BaSrHgSi (F-43m)

This crystal was built from BaSrHgSn (F-43m) by replacing Sn by Si.

Method
Structure relaxed by r2SCAN in the program VASP. Also run on that structure: RPA@r2SCAN (VASP). Relaxed separately: PBEsol (GPAW) and the machine-learned potential PET-OMAD-S.

Computing times, on virtual CPUs of a shared Intel Xeon server
Method | k-points | One run
r2SCAN (VASP) | 8×8×8 | not given
PBEsol (GPAW) | 8×8×8 | 55 s on 2 CPUs
r2SCAN+rVV10 (VASP) | 8×8×8 | not given
HSE06 (VASP) | 5×5×5 | not given
sX-LDA (VASP) | 5×5×5 | not given
RPA@r2SCAN (VASP) | n/a | not given
PET-OMAD-S | n/a | under 1 s on 1 CPU
One run is the wall time to compute the 4-atom cell from scratch, at fixed geometry with those k-points, plus any analysis of its bands, orbitals and charges, which differs between methods. The RPA's time for a cell covers about twenty starts of its program, on the primitive cell and several k-meshes, which count as one run.

Spin-orbit coupling is left out of the properties listed below, though the crystal holds Hg. The RPA's numerical error is about 5 meV per atom in a crystal with a clear gap and 15 in one without, or at times three times that, so it doesn't resolve smaller differences.

Structure
The crystal is cubic (F-43m). Its primitive cell in extended XYZ format, in Å:
4
Lattice="0 3.9931 3.9931 3.9931 0 3.9931 3.9931 3.9931 0" pbc="T T T"
Sr 3.993 3.993 3.993
Si 1.997 1.997 1.997
Ba 0 0 0
Hg 5.99 5.99 5.99

Properties
Band gap (eV): r2SCAN gives 0.17, PBEsol gives 0.00
Formation energy (eV/atom): r2SCAN gives −0.491, PBEsol gives −0.435, RPA@r2SCAN gives −0.456, PET-OMAD-S gives −0.416
Volume per atom (Å³): r2SCAN gives 31.83, PBEsol gives 30.58, PET-OMAD-S gives 30.36
Bulk modulus (GPa): r2SCAN gives 35, PBEsol gives 36, PET-OMAD-S gives 34
Shear modulus (GPa): r2SCAN gives 23, PBEsol gives 22, PET-OMAD-S gives 21
Debye temperature from elasticity (K): r2SCAN gives 204, PBEsol gives 199, PET-OMAD-S gives 194

Stability
At 0 K, PBEsol finds no imaginary vibration at the zone centre, though PET-OMAD-S finds a vibration that is very soft or unstable.